Relaxed structures: BaMg3

Films of BaMg3 with (0001) faces were cut to different thicknesses. Each has the bulk's composition, and bare surfaces. The in-plane lattice was held at the bulk's, and all atoms relaxed.

BaMg3 (P63/mmc), relaxed in PBEsol:
{"group": "P6_3/mmc", "cell": {"a": 7.427, "c": 5.371}, "sites": [["Ba", "2d", "1/3", "2/3", 0.75], ["Mg", "6h", 0.1443, 0.2885, 0.25]]}

The (0001) surface of BaMg3 (P63/mmc), 5.4 Å film, relaxed in PBEsol:
8
Lattice="7.4248 0 0 -3.7124 6.4301 0 0 0 15.6845" pbc="T T F"
Ba 0 4.287 6.215
Mg 1.841 1.063 6.707
Mg 5.584 1.063 6.707
Mg 3.712 4.304 6.707
Mg 0 2.126 8.977
Mg -1.871 5.367 8.977
Mg 1.871 5.367 8.977
Ba 3.712 2.143 9.47

The (0001) surface of BaMg3 (P63/mmc), 8.1 Å film, relaxed in PBEsol:
12
Lattice="7.4248 0 0 -3.7124 6.4301 0 0 0 18.3691" pbc="T T F"
Ba 0 4.287 6.111
Mg 1.61 0.93 6.758
Mg 5.814 0.93 6.758
Mg 3.712 4.57 6.758
Ba 3.712 2.143 9.185
Mg 0 2.32 9.185
Mg -1.703 5.27 9.185
Mg 1.703 5.27 9.185
Mg 1.61 0.93 11.611
Mg 5.814 0.93 11.611
Mg 3.712 4.57 11.611
Ba 0 4.287 12.258

The (0001) surface of BaMg3 (P63/mmc), 10.7 Å film, relaxed in PBEsol:
16
Lattice="7.4248 0 0 -3.7124 6.4301 0 0 0 21.0536" pbc="T T F"
Ba 0 4.287 6.235
Mg 1.569 0.906 6.527
Mg 5.856 0.906 6.527
Mg 3.712 4.618 6.527
Ba 3.712 2.143 9.143
Mg 0 1.89 9.157
Mg -2.075 5.485 9.157
Mg 2.075 5.485 9.157
Mg 1.637 0.945 11.896
Mg 5.788 0.945 11.896
Ba 0 4.287 11.91
Mg 3.712 4.54 11.896
Mg 0 1.812 14.527
Mg -2.143 5.524 14.527
Mg 2.143 5.524 14.527
Ba 3.712 2.143 14.819
